Relaxed structures: CdZn3Te4

In CdZn3Te4, every Te atom was replaced by O, S or Se. Each began in the structure of CdZn3Te4, and the atoms and the lattice relaxed within its symmetry.

CdZn3O4 (Amm2), relaxed in PBE (GPAW):
{"group": "Amm2", "cell": {"a": 3.337, "b": 6.728, "c": 9.525}, "sites": [["Cd", "2a", 0, 0, 0.2527], ["O", "2b", 0.5, 0, 0.1075], ["O", "2b", 0.5, 0, 0.624], ["O", "4d", 0, 0.2331, 0.8828], ["Zn", "2a", 0, 0, 0.7501], ["Zn", "4e", 0.5, 0.2495, 0.5001]]}

CdZn3S4 (Amm2), relaxed in PBE (GPAW):
{"group": "Amm2", "cell": {"a": 3.924, "b": 7.874, "c": 11.157}, "sites": [["Cd", "2a", 0, 0, 0.2519], ["S", "2b", 0.5, 0, 0.1125], ["S", "2b", 0.5, 0, 0.6244], ["S", "4d", 0, 0.238, 0.8809], ["Zn", "2a", 0, 0, 0.7495], ["Zn", "4e", 0.5, 0.2492, 0.5]]}

CdZn3Se4 (Amm2), relaxed in PBE (GPAW):
{"group": "Amm2", "cell": {"a": 4.126, "b": 8.272, "c": 11.717}, "sites": [["Cd", "2a", 0, 0, 0.2518], ["Se", "2b", 0.5, 0, 0.1136], ["Se", "2b", 0.5, 0, 0.6245], ["Se", "4d", 0, 0.2389, 0.8804], ["Zn", "2a", 0, 0, 0.7494], ["Zn", "4e", 0.5, 0.249, 0.4999]]}
